Relaxed structures: Ni3C

Films of Ni3C with (10-10) faces were cut to different thicknesses. Each has the bulk's composition, and bare surfaces. The in-plane lattice was held at the bulk's, and all atoms relaxed.

Ni3C (R-3c), relaxed in PBEsol:
{"group": "R-3c", "cell": {"a": 4.53, "c": 12.801}, "sites": [["C", "6b", 0, 0, 0], ["Ni", "18e", 0, 0.3269, 0.25]]}

The (10-10) surface of Ni3C (R-3c), 3.9 Å film, relaxed in PBEsol:
24
Lattice="12.801 0 0 0 4.5304 0 0 0 15.6664" pbc="T T F"
C 2.093 2.266 6.513
C 8.493 2.264 6.513
Ni 3.061 0.746 6.551
Ni 9.461 3.784 6.551
Ni 11.869 0.621 6.656
Ni 7.513 0.797 6.655
Ni 1.113 3.734 6.655
Ni 5.468 3.909 6.656
C 4.267 0 7.833
C 10.667 0 7.833
Ni 1.067 1.457 7.833
Ni 9.645 1.588 7.778
Ni 3.244 2.943 7.778
Ni 7.467 3.073 7.833
Ni 5.29 1.588 7.888
Ni 11.69 2.943 7.888
Ni 3.066 0.621 9.011
Ni 7.421 0.797 9.011
Ni 1.021 3.734 9.011
Ni 9.466 3.909 9.011
Ni 11.874 0.746 9.115
Ni 5.473 3.784 9.115
C 0.041 2.266 9.153
C 6.441 2.264 9.153

The (10-10) surface of Ni3C (R-3c), 5.2 Å film, relaxed in PBEsol:
32
Lattice="12.801 0 0 0 4.5304 0 0 0 16.9742" pbc="T T F"
Ni 2.999 0.789 6.618
C 8.468 2.195 6.563
C 2.068 2.336 6.563
Ni 9.4 3.741 6.618
Ni 11.885 0.652 6.65
Ni 5.484 3.878 6.65
Ni 7.498 0.743 6.788
Ni 1.098 3.787 6.788
C 4.299 0.087 7.741
Ni 9.682 1.503 7.74
Ni 3.281 3.028 7.74
C 10.7 4.443 7.741
Ni 1.007 1.486 7.795
Ni 5.353 1.613 7.79
Ni 11.753 2.918 7.79
Ni 7.408 3.045 7.795
Ni 11.715 0.652 9.184
Ni 3.26 0.78 9.179
Ni 7.386 0.762 9.234
C 12.769 2.178 9.233
C 6.368 2.353 9.233
Ni 0.986 3.768 9.234
Ni 9.66 3.751 9.179
Ni 5.315 3.878 9.184
Ni 9.57 1.522 10.186
Ni 3.169 3.009 10.186
Ni 5.183 1.613 10.324
Ni 11.584 2.918 10.324
C 8.6 0.07 10.411
Ni 1.268 1.476 10.356
Ni 7.668 3.055 10.356
C 2.199 4.46 10.411

The (10-10) surface of Ni3C (R-3c), 6.5 Å film, relaxed in PBEsol:
40
Lattice="12.801 0 0 0 4.5304 0 0 0 18.282" pbc="T T F"
C 8.488 2.197 6.546
C 2.087 2.333 6.546
Ni 3.001 0.776 6.615
Ni 9.401 3.754 6.615
Ni 11.885 0.682 6.666
Ni 7.49 0.76 6.723
Ni 1.09 3.771 6.723
Ni 5.484 3.849 6.666
C 4.275 0.038 7.75
C 10.675 4.493 7.75
Ni 1.03 1.489 7.793
Ni 9.645 1.531 7.811
Ni 5.319 1.572 7.799
Ni 3.244 3 7.811
Ni 7.43 3.041 7.793
Ni 11.719 2.959 7.799
Ni 3.2 0.75 9.141
Ni 7.482 0.736 9.136
Ni 11.72 0.736 9.146
C 0 2.265 9.141
C 6.401 2.265 9.141
Ni 1.081 3.795 9.136
Ni 5.319 3.795 9.146
Ni 9.601 3.78 9.141
C 2.126 0.038 10.532
Ni 5.371 1.489 10.489
Ni 9.557 1.531 10.471
Ni 1.082 1.572 10.483
Ni 3.156 3 10.471
Ni 7.482 2.959 10.483
Ni 11.771 3.041 10.489
C 8.526 4.493 10.532
Ni 7.317 0.682 11.616
Ni 11.711 0.76 11.559
Ni 0.916 3.849 11.616
Ni 5.311 3.771 11.559
Ni 3.4 0.776 11.667
C 10.714 2.197 11.736
C 4.313 2.333 11.736
Ni 9.8 3.754 11.667
